Crystal record: GeNb2GaSb2 (P-4m2)

This crystal was built from GeNb2SiSb2 (P-4m2) by replacing Si by Ga.

The geometry is from r2SCAN (our DFT code, 500 eV cutoff) under symmetry constraints. Values from the hybrid HSE06 (our DFT code), PBEsol (our DFT code) and the machine-learned potential PET-OMat-S follow a separate relaxation.

Computing times, on virtual CPUs of a shared AMD EPYC server
Method | k-points | One run
r2SCAN (our DFT code) | 10×10×5 | 69 s on 1 CPU
r2SCAN (GPAW) | 10×10×5 | not given
PBEsol (our DFT code) | 10×10×5 | 46 s on 1 CPU
MS2 (GPAW) | 10×10×5 | not given
mBEEF (VASP) | 10×10×5 | not given
HSE06 (our DFT code) | 8×8×4 | 73 s on 4 CPUs
PET-OMat-S | n/a | under 1 s on 1 CPU
PBEsol+DMFT (w2dynamics) | 10×10×4 | not given
One run is the wall time to compute the 6-atom cell from scratch, at fixed geometry with those k-points, plus any analysis of its bands, orbitals and charges, which differs between methods. DMFT's k-points and times are for primitive cells, which can have fewer atoms, and one run covers its bands and all the iterations of its loop.

HSE06 tends to make a metal's bands too wide and its moments too large, so a GGA is often nearer to measurement. The density of states is a broadened average over interpolated bands, and can be 20% or more from the value at the Fermi level itself.

The crystal is tetragonal (P-4m2). Its primitive cell in POSCAR format:
GeNb2GaSb2
1.0
0 -3.7101 0
3.7101 0 0
0 0 8.335
Ga Ge Nb Sb
1 1 2 2
Direct
0.5 0.5 0
0 0 0
0.5 0 0.2488
0 0.5 0.7512
0.5 0 0.6141
0 0.5 0.3859

Formation energy (eV/atom): r2SCAN gives −0.380, HSE06 gives −0.443, PBEsol gives −0.407, PET-OMat-S gives −0.316
Volume per atom (Å³): r2SCAN gives 19.12, HSE06 gives 18.84, PBEsol gives 18.67, PET-OMat-S gives 19.49
Bulk modulus (GPa): HSE06 gives 139, PBEsol gives 137, PET-OMat-S gives 113
Density of states at E_F (states/eV per atom): r2SCAN gives 0.32, HSE06 gives 0.28, PBEsol gives 0.33
Shear modulus (GPa): HSE06 gives 103, PBEsol gives 99, PET-OMat-S gives 68
Debye temperature from elasticity (K): HSE06 gives 433, PBEsol gives 424, PET-OMat-S gives 356
Highest phonon at Γ (cm⁻¹): r2SCAN gives 243, HSE06 gives 250, PBEsol gives 245, PET-OMat-S gives 221

It has no band gap in r2SCAN, and the states at the Fermi level are mainly Nb d. It has none in HSE06 either. Dynamical mean-field theory (PBEsol+DMFT in w2dynamics; U = 3 eV and J = 0.48 eV on Nb d; a static U of 2 eV on Sb p) describes the paramagnet at 600 K. Such results depend on U and J, and some true Mott insulators stay metals. The paramagnet is a Fermi liquid. It has a mass enhancement of 1.1 and no large unscreened d moment.

At 0 K, r2SCAN finds no imaginary vibration at the zone centre.